Relaxed structures: NiAg2Cu4

Hydrostatic pressure was applied to NiAg2Cu4. The atoms and the lattice relaxed at each pressure.

NiAg2Cu4 (I4mm), at 4 GPa, relaxed in PBEsol (VASP):
{"group": "I4mm", "cell": {"a": 2.744, "c": 23.081}, "sites": [["Ag", "2a", 0, 0, 0.1517], ["Ag", "2a", 0, 0, 0.5606], ["Cu", "2a", 0, 0, 0.2951], ["Cu", "2a", 0, 0, 0.7305], ["Cu", "2a", 0, 0, 0.8589], ["Cu", "2a", 0, 0, 0.9826], ["Ni", "2a", 0, 0, 0.4207]]}

NiAg2Cu4 (I4mm), at 8 GPa, relaxed in PBEsol (VASP):
{"group": "I4mm", "cell": {"a": 2.726, "c": 22.883}, "sites": [["Ag", "2a", 0, 0, 0.1517], ["Ag", "2a", 0, 0, 0.5608], ["Cu", "2a", 0, 0, 0.2949], ["Cu", "2a", 0, 0, 0.7303], ["Cu", "2a", 0, 0, 0.8587], ["Cu", "2a", 0, 0, 0.9829], ["Ni", "2a", 0, 0, 0.4208]]}

NiAg2Cu4 (I4mm), at 12 GPa, relaxed in PBEsol (VASP):
{"group": "I4mm", "cell": {"a": 2.711, "c": 22.679}, "sites": [["Ag", "2a", 0, 0, 0.1516], ["Ag", "2a", 0, 0, 0.5609], ["Cu", "2a", 0, 0, 0.2948], ["Cu", "2a", 0, 0, 0.7301], ["Cu", "2a", 0, 0, 0.8586], ["Cu", "2a", 0, 0, 0.9831], ["Ni", "2a", 0, 0, 0.4208]]}

NiAg2Cu4 (I4mm), at 16 GPa, relaxed in PBEsol (VASP):
{"group": "I4mm", "cell": {"a": 2.702, "c": 22.428}, "sites": [["Ag", "2a", 0, 0, 0.1517], ["Ag", "2a", 0, 0, 0.561], ["Cu", "2a", 0, 0, 0.2947], ["Cu", "2a", 0, 0, 0.7301], ["Cu", "2a", 0, 0, 0.8585], ["Cu", "2a", 0, 0, 0.9832], ["Ni", "2a", 0, 0, 0.4209]]}
